Relaxed structures: KTl2InF4

In KTl2InF4, every Tl atom was replaced by Rb or Ag. Each began in the structure of KTl2InF4, and the atoms and the lattice relaxed within its symmetry.

KTl2InF4 (Pm), relaxed in LDA (CP2K):
{"group": "Pm", "cell": {"a": 5.412, "b": 4.933, "c": 5.688, "beta": 93.89}, "sites": [["F", "1a", 0.1085, 0, 0.4514], ["F", "1a", 0.5004, 0, 0.1013], ["F", "1b", 0.4243, 0.5, 0.3826], ["F", "1b", 0.909, 0.5, 0.0742], ["In", "1a", 0.515, 0, 0.4907], ["K", "1a", 0.9901, 0, 0.0038], ["Tl", "1b", 0.4646, 0.5, 0.9507], ["Tl", "1b", 0.9673, 0.5, 0.5075]]}

KRb2InF4 (Pm), unstable to distortion according to a learned potential, relaxed in r2SCAN (our DFT code):
{"group": "Pm", "cell": {"a": 5.671, "b": 5.234, "c": 5.809, "beta": 90.84}, "sites": [["F", "1a", 0.0924, 0, 0.4294], ["F", "1a", 0.5307, 0, 0.1486], ["F", "1b", 0.4384, 0.5, 0.465], ["F", "1b", 0.9674, 0.5, 0.9635], ["In", "1a", 0.4691, 0, 0.5151], ["K", "1a", 0.97, 0, 0.9886], ["Rb", "1b", 0.4655, 0.5, 0.9838], ["Rb", "1b", 0.9457, 0.5, 0.4683]]}

KRb2InF4 (Pm), unstable to distortion according to a learned potential, relaxed in LDA (CP2K):
{"group": "Pm", "cell": {"a": 5.499, "b": 5.213, "c": 5.506, "beta": 91.9}, "sites": [["F", "1a", 0.0984, 0, 0.4683], ["F", "1a", 0.4833, 0, 0.0893], ["F", "1b", 0.4642, 0.5, 0.4535], ["F", "1b", 0.9759, 0.5, 0.9665], ["In", "1a", 0.5011, 0, 0.4912], ["K", "1a", 0.9923, 0, 0.983], ["Rb", "1b", 0.4764, 0.5, 0.9606], ["Rb", "1b", 0.9706, 0.5, 0.4668]]}

KInAg2F4 (Pm), relaxed in r2SCAN (our DFT code):
{"group": "Pm", "cell": {"a": 5.814, "b": 3.519, "c": 6.446, "beta": 95.24}, "sites": [["Ag", "1b", 0.487, 0.5, 0.8334], ["Ag", "1b", 0.8488, 0.5, 0.6089], ["F", "1a", 0.1148, 0, 0.5241], ["F", "1a", 0.5834, 0, 0.1427], ["F", "1b", 0.1194, 0.5, 0.8818], ["F", "1b", 0.3172, 0.5, 0.3089], ["In", "1a", 0.4778, 0, 0.4591], ["K", "1a", 0.0138, 0, 0.1205]]}

KInAg2F4 (Pm), relaxed in LDA (CP2K):
{"group": "Pm", "cell": {"a": 5.766, "b": 3.436, "c": 6.201, "beta": 95.13}, "sites": [["Ag", "1b", 0.4921, 0.5, 0.8441], ["Ag", "1b", 0.8483, 0.5, 0.6086], ["F", "1a", 0.1067, 0, 0.5231], ["F", "1a", 0.5851, 0, 0.1339], ["F", "1b", 0.1242, 0.5, 0.8799], ["F", "1b", 0.3155, 0.5, 0.3025], ["In", "1a", 0.4788, 0, 0.4685], ["K", "1a", 0.0115, 0, 0.1187]]}
